TaNbMoSi6 (P2221)

This crystal was derived from TaNbMoSi6 (P2; itself made from TaSi2 by substitution) by rearranging the Nb and Mo atoms into a pattern of space group P2221.

The geometry is from PBEsol (GPAW, 500 eV cutoff) under symmetry constraints. Values from the machine-learned potential PET-OMat-S follow a separate relaxation.

Computing times, on virtual CPUs of a shared server
Method | k-points | One run
PBEsol (GPAW) | 7×5×4 | 5.6 min on 8 CPUs
LAK (VASP) | 7×5×4 | not given
PET-OMat-S | n/a | under 1 s on 1 CPU
One run is the wall time to compute the 18-atom cell from scratch, at fixed geometry with those k-points, plus any analysis of its bands, orbitals and charges, which differs between methods.

The density of states is a broadened average over interpolated bands, and can be 20% or more from the value at the Fermi level itself.

Orthorhombic, P2221 (No. 17), with a = 4.730 Å, b = 6.536 Å, c = 8.160 Å
Si 4e (0.010, 0.334, 0.419), 4e (0.511, 0.665, 0.082), 4e (0.247, 0.004, 0.660)
Nb 2d (1/2, 0.330, 1/4)
Mo 2c (0, 0.665, 1/4)
Ta 2a (0.254, 0, 0)

Property | Method and value
Formation energy (eV/atom) | PBEsol gives −0.590, PET-OMat-S gives −0.484
Volume per atom (Å³) | PBEsol gives 14.01, PET-OMat-S gives 14.32
Bulk modulus (GPa) | PET-OMat-S gives 188
Density of states within 0.4 eV of E_F (states/eV per atom) | PBEsol gives 0.32

It has no band gap in PBEsol, and the states at the Fermi level are mainly Mo d, Ta d and Nb d.

At 0 K, PET-OMat-S finds no imaginary vibration in a supercell of 72 atoms. In PBEsol another ordering, of space group P2221, lies 7 meV/atom lower.